Relaxed structures: TiSiO4

Biaxial strain was applied to TiSiO4 in the (001) plane. Positive strain is tensile. Indices refer to the conventional cell of the ordered crystal (C2). On the hexagonal axes of the simpler crystal in which O and Si aren't told apart, (001) is of the type {0001}. The atoms and the rest of the lattice relaxed, so that the only stress is the imposed one.

TiSiO4 (C2), -1% biaxial strain in the (001) plane, relaxed in PBEsol:
{"group": "C2", "cell": {"a": 5.537, "b": 9.589, "c": 9.069, "beta": 90.48}, "sites": [["O", "2a", 0, 0.6869, 0], ["O", "2b", 0, 0.3508, 0.5], ["O", "4c", 0.0242, 0.5025, 0.7819], ["O", "4c", 0.2181, 0.7537, 0.7522], ["O", "4c", 0.2435, 0.225, 0.7563], ["Si", "4c", 0.0034, 0.6664, 0.1766], ["Ti", "4c", 0.0035, 0.3335, 0.3022]]}

TiSiO4 (C2), +1% biaxial strain in the (001) plane, relaxed in PBEsol:
{"group": "C2", "cell": {"a": 5.649, "b": 9.783, "c": 8.982, "beta": 90.0}, "sites": [["O", "2a", 0, 0.6678, 0], ["O", "2b", 0, 0.3343, 0.5], ["O", "4c", 0.0005, 0.5087, 0.2374], ["O", "4c", 0.236, 0.7452, 0.7609], ["O", "4c", 0.237, 0.7451, 0.2387], ["Si", "4c", 0.0004, "2/3", 0.1795], ["Ti", "4c", 0.0004, 0.3333, 0.2999]]}

TiSiO4 (C2), +2% biaxial strain in the (001) plane, relaxed in PBEsol:
{"group": "C2", "cell": {"a": 5.705, "b": 9.88, "c": 8.884, "beta": 90.0}, "sites": [["O", "2a", 0, 0.6667, 0], ["O", "2b", 0, 0.3334, 0.5], ["O", "4c", 0.0003, 0.5094, 0.2395], ["O", "4c", 0.2355, 0.7453, 0.7603], ["O", "4c", 0.2363, 0.7453, 0.2395], ["Si", "4c", 0.0003, 0.6667, 0.1816], ["Ti", "4c", 0.0003, 0.3333, 0.298]]}

TiSiO4 (C2), +2% biaxial strain in the (001) plane, other dimensions held, relaxed in PBEsol:
{"group": "C2", "cell": {"a": 5.705, "b": 9.88, "c": 9.082, "beta": 90.0}, "sites": [["O", "2a", 0, 0.6667, 0], ["O", "2b", 0, 0.3333, 0.5], ["O", "4c", 0, 0.5091, 0.238], ["O", "4c", 0.2364, 0.7455, 0.762], ["O", "4c", 0.2365, 0.7455, 0.238], ["Si", "4c", 0, 0.6667, 0.1791], ["Ti", "4c", 0, 0.3333, 0.2999]]}
